Relaxed structures: Pd2Pt4Ge3

Films of Pd2Pt4Ge3 with (010) faces were cut to different thicknesses. Each has the bulk's composition, and bare surfaces. Indices refer to the conventional cell of the ordered crystal (Amm2). On the hexagonal axes of the simpler crystal in which Pd and Pt aren't told apart, (010) is of the type {10-10}. The in-plane lattice was held at the bulk's, and all atoms relaxed.

Pd2Pt4Ge3 (Amm2), relaxed in LDA (Quantum ESPRESSO):
{"group": "Amm2", "cell": {"a": 3.472, "b": 11.562, "c": 6.588}, "sites": [["Ge", "2b", 0.5, 0, 0.9966], ["Ge", "4d", 0, 0.1667, 0.4973], ["Pd", "2a", 0, 0, 0.2729], ["Pd", "2b", 0.5, 0, 0.6107], ["Pt", "4d", 0, 0.1378, 0.8616], ["Pt", "4e", 0.5, 0.1892, 0.2009]]}

The (010) surface of Pd2Pt4Ge3 (Amm2), 5.8 Å film, relaxed in LDA (Quantum ESPRESSO):
9
Lattice="3.4721 0 0 0 6.5886 0 0 0 17.3775" pbc="T T F"
Pt 1.736 1.775 6.65
Ge 0 0.026 6.716
Pt 0 4.18 7.069
Pd 0 1.665 8.689
Ge 1.736 3.48 8.689
Pd 1.736 5.953 8.689
Pt 0 4.18 10.309
Ge 0 0.026 10.662
Pt 1.736 1.775 10.728

The (010) surface of Pd2Pt4Ge3 (Amm2), 11.6 Å film, relaxed in LDA (Quantum ESPRESSO):
18
Lattice="3.4721 0 0 0 6.5886 0 0 0 23.1685" pbc="T T F"
Pt 1.736 1.699 6.714
Ge 0 6.537 6.683
Pt 0 4.075 7.051
Pd 1.736 5.909 8.502
Ge 1.736 3.371 8.631
Pd 0 1.536 8.833
Pt 0 4.303 10.207
Ge 0 0.081 10.692
Pt 1.736 2.137 10.972
Pt 1.736 5.431 12.197
Ge 0 3.375 12.476
Pt 0 1.009 12.962
Pd 0 4.83 14.335
Ge 1.736 0.076 14.538
Pd 1.736 2.615 14.666
Pt 0 0.78 16.117
Ge 0 3.243 16.485
Pt 1.736 4.994 16.454

The (010) surface of Pd2Pt4Ge3 (Amm2), 17.4 Å film, relaxed in LDA (Quantum ESPRESSO):
27
Lattice="3.4721 0 0 0 6.5886 0 0 0 28.9595" pbc="T T F"
Pt 1.736 1.648 6.71
Ge 0 6.488 6.689
Pt 0 4.027 7.073
Pd 1.736 5.865 8.524
Ge 1.736 3.337 8.657
Pd 0 1.509 8.807
Pt 0 4.279 10.249
Ge 0 0.057 10.669
Pt 1.736 2.095 10.94
Pt 1.736 5.347 12.268
Ge 0 3.388 12.539
Pt 0 0.985 12.905
Ge 1.736 0.089 14.48
Pd 1.736 2.653 14.48
Pd 0 4.862 14.48
Pt 0 0.985 16.054
Ge 0 3.388 16.421
Pt 1.736 5.347 16.691
Pt 1.736 2.095 18.019
Ge 0 0.057 18.291
Pt 0 4.279 18.71
Pd 0 1.509 20.152
Ge 1.736 3.337 20.303
Pd 1.736 5.865 20.435
Pt 0 4.027 21.886
Pt 1.736 1.648 22.249
Ge 0 6.488 22.27
